Cubic SrCaRuH6 from first principles

This crystal was derived from Sr2RuH6 (Fm-3m) by replacing 50% of the Sr by Ca in an ordered pattern.

We optimised the atoms and lattice with plane-wave HSE06 in VASP, keeping the symmetry. We then ran RPA@r2SCAN (VASP) on the result. For comparison we relaxed it with r2SCAN (VASP).

Computing times, on virtual CPUs of a shared Intel Xeon server
Method | k-points | One run
HSE06 (VASP) | 3×3×3 | not given
r2SCAN (VASP) | 6×6×6 | not given
GLLB-SC (GPAW) | 6×6×6 | 51 s on 2 CPUs
rMS-RPBEl (VASP) | 6×6×6 | not given
r2SCANh (VASP) | 3×3×3 | not given
RPA@r2SCAN (VASP) | n/a | not given
HSE06+BSE (VASP) | 7×7×7 | not given
One run is the wall time to compute the 9-atom cell from scratch, at fixed geometry with those k-points, plus any analysis of its bands, orbitals and charges, which differs between methods. Semilocal runs correct the energies, forces and stresses of HSE06 (VASP) and r2SCANh (VASP) for a coarse k-mesh, and a single run's time leaves them out. The time of a method with +BSE in its name includes its semilocal bands and screening, but not the run whose gap it borrows. The RPA's time for a cell covers about twenty starts of its program, on the primitive cell and several k-meshes, which count as one run.

The RPA's numerical error is about 5 meV per atom in a crystal with a clear gap and 15 in one without, or at times three times that, so it doesn't resolve smaller differences. The HSE06 k-mesh is coarse, which can put its gap about 0.05 eV off.

The crystal is cubic (F-43m). Its primitive cell in extended XYZ format, in Å:
9
Lattice="0 3.6981 3.6981 3.6981 0 3.6981 3.6981 3.6981 0" pbc="T T T"
H 1.711 3.698 3.698
H 5.685 3.698 3.698
H 3.698 1.711 3.698
H 3.698 5.685 3.698
H 3.698 3.698 1.711
H 3.698 3.698 5.685
Ca 1.849 1.849 1.849
Sr 5.547 5.547 5.547
Ru 0 0 0

Property | Method and value
Band gap (eV) | HSE06 gives 3.80, r2SCAN gives 2.69
Formation energy (eV/atom) | HSE06 gives −0.710, r2SCAN gives −0.695, RPA@r2SCAN gives −0.616
Volume per atom (Å³) | HSE06 gives 11.24, r2SCAN gives 11.29
Bulk modulus (GPa) | HSE06 gives 56, r2SCAN gives 56
Harmonic-mean electron mass (m_e) | r2SCAN gives 0.701
Shear modulus (GPa) | HSE06 gives 38, r2SCAN gives 38

In HSE06 the gap is nearly direct. The machine-learned potential SevenNet-0 disagrees on the shear modulus, giving 22 GPa. Excitons were added by the Bethe-Salpeter equation (HSE06+BSE, in VASP), on r2SCAN bands moved rigidly to the gap of HSE06. In tests, such excitons' binding energies lay 10 to 90% above those of published calculations. The ions are held still. In a polar crystal their screening weakens the real binding, at times severalfold if it is well under 1 eV. The equation's k-mesh and limited bands can put its refractive index 5% off, or 10% near the absorption edge. HSE06's gap is often 1 to 3 eV too narrow in a wide-gap crystal, and about 1 eV in a thin film, which puts the excitons too low by as much, and an index up to 15% too high. In HSE06+BSE, the lowest direct exciton's binding energy is 1.11 eV and the mean refractive index at 589 nm is 2.19. The binding energy counts from the smallest direct gap, and that exciton is dark or weak.

At 0 K, PBEsol in the program Quantum ESPRESSO finds no imaginary vibration at the zone centre. Its HSE06 energy of mixing from Sr2RuH6 and Ca2RuH6 in the Fm-3m structure is +11 meV/atom. In RPA@r2SCAN (VASP), at the HSE06 geometry, this crystal's energy of mixing from Sr2RuH6 and Ca2RuH6 in the Fm-3m structure is 9.8 meV/atom.